Computed properties of CsRbSnCl6 (F-43m)

This crystal was built from Rb2SnCl6 (Fm-3m) by replacing 50% of the Rb by Cs in an ordered pattern.

Method
PBEsol: plane-wave DFT (Quantum ESPRESSO), gave the structure
HSE06@PBE: hybrid DFT (GPAW), at the PBEsol geometry
PET-MAD-S 1.6+D3(BJ): machine-learned potential, relaxed for itself
MS2: meta-GGA DFT (GPAW), at the PBEsol geometry

Computing times, on virtual CPUs of a shared server
Method | k-points | One run
PBEsol (Quantum ESPRESSO) | 5×5×5 | not given
MS2 (GPAW) | 5×5×5 | 13 min on 2 CPUs
HSE06@PBE (GPAW) | 3×3×3 | 2 min on 4 CPUs
PET-MAD-S 1.6+D3(BJ) | n/a | under 1 s on 1 CPU
One run is the wall time to compute the 9-atom cell from scratch, at fixed geometry with those k-points, plus any analysis of its bands, orbitals and charges, which differs between methods.

Structure
The crystal is cubic, F-43m (No. 216), with a = 10.233 Å. Its sites are Cl 24f (0, 0, 0.2396); Cs 4d (1/4, 1/4, 3/4); Rb 4c (1/4, 1/4, 1/4); Sn 4a (0, 0, 0). Sn has 6 Cl at 2.45 Å.

Properties
Property | Method and value
Band gap (eV) | PBEsol gives 2.47, HSE06@PBE gives 3.88, MS2 gives 3.11
Formation energy (eV/atom) | PBEsol gives −1.586, PET-MAD-S 1.6+D3(BJ) gives −1.852
Volume per atom (Å³) | PBEsol gives 29.77, PET-MAD-S 1.6+D3(BJ) gives 29.30
Mean static permittivity | PBEsol gives 7.4
Bulk modulus (GPa) | PBEsol gives 12, PET-MAD-S 1.6+D3(BJ) gives 15
Harmonic-mean electron mass (m_e) | PBEsol gives 0.513, MS2 gives 0.553
Mean electronic permittivity | PBEsol gives 2.98
Shear modulus (GPa) | PBEsol gives 6, PET-MAD-S 1.6+D3(BJ) gives 9
Debye temperature from elasticity (K) | PBEsol gives 147, PET-MAD-S 1.6+D3(BJ) gives 170

In PBEsol the gap is direct; the valence edge is mainly Cl p; the conduction edge is mainly Cl p and Sn s.

Stability
At 0 K, PBEsol finds no imaginary vibration at the zone centre.